Relaxed structures: Li2SO4

A uniaxial stress strained Li2SO4 along [010]. Positive strain is tensile. The atoms and the rest of the lattice relaxed, so that the only stress is the imposed one.

Li2SO4 (P21/c), relaxed in PBE (VASP):
{"group": "P2_1/c", "cell": {"a": 8.534, "b": 5.009, "c": 8.348, "beta": 107.66}, "sites": [["Li", "4e", 0.1287, 0.5728, 0.4351], ["Li", "4e", 0.3786, 0.5685, 0.1953], ["O", "4e", 0.1057, 0.0037, 0.1616], ["O", "4e", 0.2285, 0.5677, 0.9612], ["O", "4e", 0.2735, 0.1456, 0.8369], ["O", "4e", 0.399, 0.5539, 0.7734], ["S", "4e", 0.2515, 0.0612, 0.3091]]}

Li2SO4 (P21/c), -1% uniaxial strain along [010], relaxed in PBE (VASP):
{"group": "P2_1/c", "cell": {"a": 8.565, "b": 4.958, "c": 8.379, "beta": 107.83}, "sites": [["Li", "4e", 0.1276, 0.5733, 0.4345], ["Li", "4e", 0.3785, 0.5689, 0.1936], ["O", "4e", 0.1062, 0.0017, 0.1612], ["O", "4e", 0.2288, 0.5661, 0.9603], ["O", "4e", 0.2721, 0.1411, 0.8349], ["O", "4e", 0.3991, 0.5525, 0.7738], ["S", "4e", 0.2514, 0.0624, 0.3083]]}

Li2SO4 (P21/c), -2% uniaxial strain along [010], relaxed in PBE (VASP):
{"group": "P2_1/c", "cell": {"a": 8.596, "b": 4.908, "c": 8.411, "beta": 107.93}, "sites": [["Li", "4e", 0.1263, 0.5742, 0.4338], ["Li", "4e", 0.3784, 0.5694, 0.1916], ["O", "4e", 0.1067, 0.5005, 0.6607], ["O", "4e", 0.229, 0.5642, 0.9594], ["O", "4e", 0.2704, 0.1365, 0.8323], ["O", "4e", 0.399, 0.5508, 0.7737], ["S", "4e", 0.2512, 0.0637, 0.3073]]}

Li2SO4 (P21/c), -3% uniaxial strain along [010], relaxed in PBE (VASP):
{"group": "P2_1/c", "cell": {"a": 8.627, "b": 4.858, "c": 8.44, "beta": 108.04}, "sites": [["Li", "4e", 0.1253, 0.5751, 0.4333], ["Li", "4e", 0.3785, 0.5698, 0.1897], ["O", "4e", 0.107, 0.502, 0.6603], ["O", "4e", 0.2294, 0.5622, 0.9585], ["O", "4e", 0.2689, 0.1315, 0.8302], ["O", "4e", 0.3987, 0.5488, 0.7733], ["S", "4e", 0.251, 0.0654, 0.3063]]}

Li2SO4 (P21/c), -3% uniaxial strain along [010], other dimensions held, relaxed in PBE (VASP):
{"group": "P2_1/c", "cell": {"a": 8.534, "b": 4.858, "c": 8.348, "beta": 107.7}, "sites": [["Li", "4e", 0.1259, 0.5773, 0.4354], ["Li", "4e", 0.3788, 0.5714, 0.1923], ["O", "4e", 0.106, 0.002, 0.1619], ["O", "4e", 0.2277, 0.5604, 0.9622], ["O", "4e", 0.2707, 0.1303, 0.8341], ["O", "4e", 0.3995, 0.549, 0.7753], ["S", "4e", 0.2508, 0.0672, 0.3091]]}
